Computed properties of NbVIr10 (C2/m)

NbVIr10 was built from NbIr5 (Cmmm) by replacing 50% of the Nb by Zr in an ordered pattern, then replacing Zr by V.

How was it computed?
We optimised the atoms and lattice with plane-wave r2SCAN in our DFT code, keeping the symmetry. For comparison we relaxed it with the hybrid HISS (our DFT code) and PBEsol (our DFT code).

Computing times, on virtual CPUs of a shared AMD EPYC server
Method | k-points | One run
r2SCAN (our DFT code) | 6×6×5 | 1.8 min on 1 CPU
PBEsol (our DFT code) | 6×6×5 | 56 s on 1 CPU
r2SCAN+SOC (our DFT code) | 6×6×5 | 2.8 min on 12 CPUs
SCAN+rVV10 (VASP) | 6×6×5 | not given
HISS (our DFT code) | 6×6×5 | 80 s on 8 CPUs
One run is the wall time to compute the 12-atom cell from scratch, at fixed geometry with those k-points, plus any analysis of its bands, orbitals and charges, which differs between methods.

HISS tends to make a metal's bands too wide and its moments too large, so a GGA is often nearer to measurement. HISS is a doubly range-separated hybrid on PBE, with exact exchange only at middle range. The density of states is a broadened average over interpolated bands, and can be 20% or more from the value at the Fermi level itself.

Where are the atoms?
The crystal is monoclinic (C2/m). Its primitive cell in POSCAR format:
NbVIr10
1.0
3.8559 0.0004 3.8658
-3.8559 -0.0004 3.8658
1.9274 -5.7621 0
V Nb Ir
1 1 10
Direct
0 0 0
0.5 0.5 0
0.5 0 0
0 0.5 0
0.1655 0.8345 0.321
0.6718 0.3282 0.3266
0.3282 0.6718 0.6734
0.8345 0.1655 0.679
0.3305 0.164 0.6672
0.836 0.6695 0.6672
0.6695 0.836 0.3328
0.164 0.3305 0.3328

What is known of its stability?
At 0 K, PBEsol finds no imaginary vibration at the zone centre.

What does the calculation predict?
Property | Method and value
Formation energy (eV/atom) | r2SCAN gives −0.372, PBEsol gives −0.341
Volume per atom (Å³) | r2SCAN gives 14.32, HISS gives 13.96, PBEsol gives 14.14
Bulk modulus (GPa) | r2SCAN gives 348, PBEsol gives 357
Density of states within 0.4 eV of E_F (states/eV per atom) | r2SCAN gives 0.67, HISS gives 0.43, PBEsol gives 0.71
Shear modulus (GPa) | r2SCAN gives 217, PBEsol gives 223
Debye temperature from elasticity (K) | r2SCAN gives 448, PBEsol gives 454

It has no band gap in r2SCAN, and the states at the Fermi level are mainly Ir d. It has none in HISS either.